Relaxed structures: TiNb3Al2C2

In TiNb3Al2C2, one Al atom in 8 (next to 6 Al, 3 Nb and 3 Ti) was replaced by Zn or Ge. All runs used one cell of 32 atoms, in which the atoms and the lattice relaxed.

TiNb3Al2C2 (P3m1), relaxed in PBEsol (GPAW):
{"group": "P3m1", "cell": {"a": 3.067, "c": 13.844}, "sites": [["Al", "1a", 0, 0, 0.7507], ["Al", "1c", "2/3", "1/3", 0.2478], ["C", "1b", "1/3", "2/3", 0.0043], ["C", "1b", "1/3", "2/3", 0.4993], ["Nb", "1a", 0, 0, 0.4099], ["Nb", "1c", "2/3", "1/3", 0.589], ["Nb", "1c", "2/3", "1/3", 0.913], ["Ti", "1a", 0, 0, 0.0859]]}

Zn substituting for Al (next to 6 Al, 3 Nb and 3 Ti) in TiNb3Al2C2 (P3m1), 1 in 8, relaxed in PBEsol (GPAW):
{"group": "P3m1", "cell": {"a": 6.141, "c": 13.812}, "sites": [["Al", "1c", "2/3", "1/3", 0.2493], ["Al", "3d", 0, 0.5, 0.7518], ["Al", "3d", 0.1666, 0.3332, 0.2493], ["C", "1b", "1/3", "2/3", 0.5017], ["C", "1b", "1/3", "2/3", 0.9947], ["C", "3d", 0.3333, 0.1666, 0.5011], ["C", "3d", 0.3334, 0.1667, 0.9951], ["Nb", "1a", 0, 0, 0.0864], ["Nb", "1a", 0, 0, 0.4112], ["Nb", "1c", "2/3", "1/3", 0.5902], ["Nb", "3d", 0.0001, 0.5001, 0.0867], ["Nb", "3d", 0.0002, 0.5001, 0.4112], ["Nb", "3d", 0.1663, 0.3327, 0.5901], ["Ti", "1c", "2/3", "1/3", 0.9146], ["Ti", "3d", 0.1665, 0.3329, 0.9139], ["Zn", "1a", 0, 0, 0.7537]]}

Ge substituting for Al (next to 6 Al, 3 Nb and 3 Ti) in TiNb3Al2C2 (P3m1), 1 in 8, relaxed in PBEsol (GPAW):
{"group": "P3m1", "cell": {"a": 6.141, "c": 13.756}, "sites": [["Al", "1c", "2/3", "1/3", 0.2492], ["Al", "3d", 0.1669, 0.3338, 0.2492], ["Al", "3d", 0.5022, 0.0044, 0.7525], ["C", "1b", "1/3", "2/3", 0.5026], ["C", "1b", "1/3", "2/3", 0.9942], ["C", "3d", 0.3326, 0.1663, 0.5015], ["C", "3d", 0.3327, 0.1663, 0.9945], ["Ge", "1a", 0, 0, 0.7532], ["Nb", "1a", 0, 0, 0.0861], ["Nb", "1a", 0, 0, 0.4117], ["Nb", "1c", "2/3", "1/3", 0.5904], ["Nb", "3d", 0.0005, 0.5002, 0.4123], ["Nb", "3d", 0.0006, 0.5003, 0.086], ["Nb", "3d", 0.1658, 0.3315, 0.5922], ["Ti", "1c", "2/3", "1/3", 0.9132], ["Ti", "3d", 0.1665, 0.3329, 0.9116]]}
